Relaxed structures: Mg2Zn3S2Te3

A uniaxial stress strained Mg2Zn3S2Te3 along [1-100]. Positive strain is tensile. Indices refer to the conventional cell of the ordered crystal (R3m). The atoms and the rest of the lattice relaxed, so that the only stress is the imposed one.

Mg2Zn3S2Te3 (R3m), relaxed in PBEsol (VASP):
{"group": "R3m", "cell": {"a": 4.176, "c": 51.722}, "sites": [["Mg", "3a", 0, 0, 0.0997], ["Mg", "3a", 0, 0, 0.3026], ["S", "3a", 0, 0, 0.6487], ["S", "3a", 0, 0, 0.8517], ["Te", "3a", 0, 0, 0.0458], ["Te", "3a", 0, 0, 0.2486], ["Te", "3a", 0, 0, 0.4561], ["Zn", "3a", 0, 0, 0.5069], ["Zn", "3a", 0, 0, 0.6935], ["Zn", "3a", 0, 0, 0.8965]]}

Mg2Zn3S2Te3 (R3m), -1% uniaxial strain along [1-100], relaxed in HSE06 (VASP):
{"group": "Cm", "cell": {"a": 7.225, "b": 4.23, "c": 17.532, "beta": 97.57}, "sites": [["Mg", "2a", 0.0985, 0, 0.2991], ["Mg", "2a", 0.302, 0, 0.9077], ["S", "2a", 0.1492, 0.5, 0.9461], ["S", "2a", 0.3521, 0.5, 0.5549], ["Te", "2a", 0.0472, 0, 0.1385], ["Te", "2a", 0.249, 0, 0.7468], ["Te", "2a", 0.4557, 0, 0.3666], ["Zn", "2a", 0.0073, 0.5, 0.5194], ["Zn", "2a", 0.1935, 0.5, 0.0811], ["Zn", "2a", 0.3955, 0.5, 0.6899]]}

Mg2Zn3S2Te3 (R3m), -1% uniaxial strain along [1-100], relaxed in PBEsol (VASP):
{"group": "Cm", "cell": {"a": 7.16, "b": 4.193, "c": 17.423, "beta": 97.52}, "sites": [["Mg", "2a", 0.0986, 0, 0.2988], ["Mg", "2a", 0.3019, 0, 0.9074], ["S", "2a", 0.1495, 0.5, 0.9462], ["S", "2a", 0.3524, 0.5, 0.5551], ["Te", "2a", 0.0466, 0, 0.1376], ["Te", "2a", 0.2486, 0, 0.7459], ["Te", "2a", 0.4565, 0, 0.3687], ["Zn", "2a", 0.0077, 0.5, 0.5207], ["Zn", "2a", 0.193, 0.5, 0.0804], ["Zn", "2a", 0.3952, 0.5, 0.6893]]}

Mg2Zn3S2Te3 (R3m), -1% uniaxial strain along [1-100], relaxed in r2SCAN (VASP):
{"group": "Cm", "cell": {"a": 7.205, "b": 4.219, "c": 17.478, "beta": 97.55}, "sites": [["Mg", "2a", 0.098, 0, 0.2993], ["Mg", "2a", 0.302, 0, 0.9075], ["S", "2a", 0.1494, 0.5, 0.946], ["S", "2a", 0.3521, 0.5, 0.5551], ["Te", "2a", 0.0469, 0, 0.1381], ["Te", "2a", 0.2492, 0, 0.7462], ["Te", "2a", 0.4554, 0, 0.3675], ["Zn", "2a", 0.0074, 0.5, 0.5202], ["Zn", "2a", 0.1935, 0.5, 0.0806], ["Zn", "2a", 0.396, 0.5, 0.6895]]}

Mg2Zn3S2Te3 (R3m), -2% uniaxial strain along [1-100], relaxed in HSE06 (VASP):
{"group": "Cm", "cell": {"a": 7.152, "b": 4.248, "c": 17.545, "beta": 97.11}, "sites": [["Mg", "2a", 0.0976, 0, 0.299], ["Mg", "2a", 0.3013, 0, 0.9075], ["S", "2a", 0.1499, 0.5, 0.9463], ["S", "2a", 0.3529, 0.5, 0.555], ["Te", "2a", 0.0477, 0, 0.1387], ["Te", "2a", 0.2491, 0, 0.747], ["Te", "2a", 0.4563, 0, 0.3668], ["Zn", "2a", 0.0082, 0.5, 0.5193], ["Zn", "2a", 0.1927, 0.5, 0.0809], ["Zn", "2a", 0.3943, 0.5, 0.6897]]}

Mg2Zn3S2Te3 (R3m), -2% uniaxial strain along [1-100], relaxed in PBEsol (VASP):
{"group": "Cm", "cell": {"a": 7.088, "b": 4.212, "c": 17.436, "beta": 97.06}, "sites": [["Mg", "2a", 0.0971, 0, 0.2987], ["Mg", "2a", 0.301, 0, 0.9073], ["S", "2a", 0.1501, 0.5, 0.9464], ["S", "2a", 0.3532, 0.5, 0.5552], ["Te", "2a", 0.0476, 0, 0.1377], ["Te", "2a", 0.249, 0, 0.746], ["Te", "2a", 0.4567, 0, 0.3689], ["Zn", "2a", 0.0084, 0.5, 0.5206], ["Zn", "2a", 0.1927, 0.5, 0.0802], ["Zn", "2a", 0.3942, 0.5, 0.6891]]}

Mg2Zn3S2Te3 (R3m), -2% uniaxial strain along [1-100], relaxed in r2SCAN (VASP):
{"group": "Cm", "cell": {"a": 7.132, "b": 4.238, "c": 17.486, "beta": 97.02}, "sites": [["Mg", "2a", 0.0978, 0, 0.2991], ["Mg", "2a", 0.301, 0, 0.9074], ["S", "2a", 0.1496, 0.5, 0.9462], ["S", "2a", 0.3545, 0.5, 0.5552], ["Te", "2a", 0.0465, 0, 0.1381], ["Te", "2a", 0.2483, 0, 0.7464], ["Te", "2a", 0.4566, 0, 0.3676], ["Zn", "2a", 0.0105, 0.5, 0.5199], ["Zn", "2a", 0.1916, 0.5, 0.0804], ["Zn", "2a", 0.3937, 0.5, 0.6895]]}

Mg2Zn3S2Te3 (R3m), -3% uniaxial strain along [1-100], relaxed in HSE06 (VASP):
{"group": "Cm", "cell": {"a": 7.079, "b": 4.267, "c": 17.555, "beta": 96.62}, "sites": [["Mg", "2a", 0.0963, 0, 0.2988], ["Mg", "2a", 0.3003, 0, 0.9073], ["S", "2a", 0.1504, 0.5, 0.9464], ["S", "2a", 0.3539, 0.5, 0.5551], ["Te", "2a", 0.0481, 0, 0.1388], ["Te", "2a", 0.25, 0, 0.7471], ["Te", "2a", 0.4565, 0, 0.367], ["Zn", "2a", 0.0089, 0.5, 0.5192], ["Zn", "2a", 0.1919, 0.5, 0.0808], ["Zn", "2a", 0.3938, 0.5, 0.6895]]}

Mg2Zn3S2Te3 (R3m), -3% uniaxial strain along [1-100], relaxed in PBEsol (VASP):
{"group": "Cm", "cell": {"a": 7.016, "b": 4.232, "c": 17.443, "beta": 96.5}, "sites": [["Mg", "2a", 0.0954, 0, 0.2986], ["Mg", "2a", 0.3007, 0, 0.9071], ["S", "2a", 0.1512, 0.5, 0.9465], ["S", "2a", 0.3543, 0.5, 0.5552], ["Te", "2a", 0.0485, 0, 0.1379], ["Te", "2a", 0.249, 0, 0.7462], ["Te", "2a", 0.4563, 0, 0.3691], ["Zn", "2a", 0.0093, 0.5, 0.5205], ["Zn", "2a", 0.1924, 0.5, 0.0801], ["Zn", "2a", 0.393, 0.5, 0.6889]]}

Mg2Zn3S2Te3 (R3m), -3% uniaxial strain along [1-100], relaxed in r2SCAN (VASP):
{"group": "Cm", "cell": {"a": 7.059, "b": 4.257, "c": 17.498, "beta": 96.56}, "sites": [["Mg", "2a", 0.0959, 0, 0.2989], ["Mg", "2a", 0.2999, 0, 0.9074], ["S", "2a", 0.1501, 0.5, 0.9466], ["S", "2a", 0.3551, 0.5, 0.5552], ["Te", "2a", 0.0468, 0, 0.1385], ["Te", "2a", 0.2504, 0, 0.7466], ["Te", "2a", 0.4563, 0, 0.3676], ["Zn", "2a", 0.0105, 0.5, 0.5195], ["Zn", "2a", 0.1906, 0.5, 0.0806], ["Zn", "2a", 0.3945, 0.5, 0.6892]]}

Mg2Zn3S2Te3 (R3m), -3% uniaxial strain along [1-100], other dimensions held, relaxed in HSE06 (VASP):
{"group": "Cm", "cell": {"a": 7.079, "b": 4.214, "c": 17.509, "beta": 97.75}, "sites": [["Mg", "2a", 0.0928, 0, 0.2986], ["Mg", "2a", 0.3012, 0, 0.9073], ["S", "2a", 0.1512, 0.5, 0.9462], ["S", "2a", 0.3515, 0.5, 0.555], ["Te", "2a", 0.0524, 0, 0.139], ["Te", "2a", 0.2516, 0, 0.7474], ["Te", "2a", 0.4538, 0, 0.3672], ["Zn", "2a", 0.0052, 0.5, 0.5195], ["Zn", "2a", 0.1956, 0.5, 0.0806], ["Zn", "2a", 0.3947, 0.5, 0.6894]]}

Mg2Zn3S2Te3 (R3m), -3% uniaxial strain along [1-100], other dimensions held, relaxed in PBEsol (VASP):
{"group": "Cm", "cell": {"a": 7.016, "b": 4.176, "c": 17.399, "beta": 97.72}, "sites": [["Mg", "2a", 0.0902, 0, 0.2983], ["Mg", "2a", 0.3011, 0, 0.907], ["S", "2a", 0.1516, 0.5, 0.9463], ["S", "2a", 0.3519, 0.5, 0.5551], ["Te", "2a", 0.0536, 0, 0.1381], ["Te", "2a", 0.2519, 0, 0.7465], ["Te", "2a", 0.4523, 0, 0.3693], ["Zn", "2a", 0.0057, 0.5, 0.5208], ["Zn", "2a", 0.1966, 0.5, 0.0799], ["Zn", "2a", 0.395, 0.5, 0.6888]]}

Mg2Zn3S2Te3 (R3m), -3% uniaxial strain along [1-100], other dimensions held, relaxed in r2SCAN (VASP):
{"group": "Cm", "cell": {"a": 7.059, "b": 4.202, "c": 17.453, "beta": 97.75}, "sites": [["Mg", "2a", 0.0932, 0, 0.2987], ["Mg", "2a", 0.3019, 0, 0.9072], ["S", "2a", 0.1521, 0.5, 0.9462], ["S", "2a", 0.3502, 0.5, 0.555], ["Te", "2a", 0.0541, 0, 0.1386], ["Te", "2a", 0.2499, 0, 0.7467], ["Te", "2a", 0.4545, 0, 0.368], ["Zn", "2a", 0.0039, 0.5, 0.5202], ["Zn", "2a", 0.1975, 0.5, 0.0803], ["Zn", "2a", 0.3929, 0.5, 0.689]]}
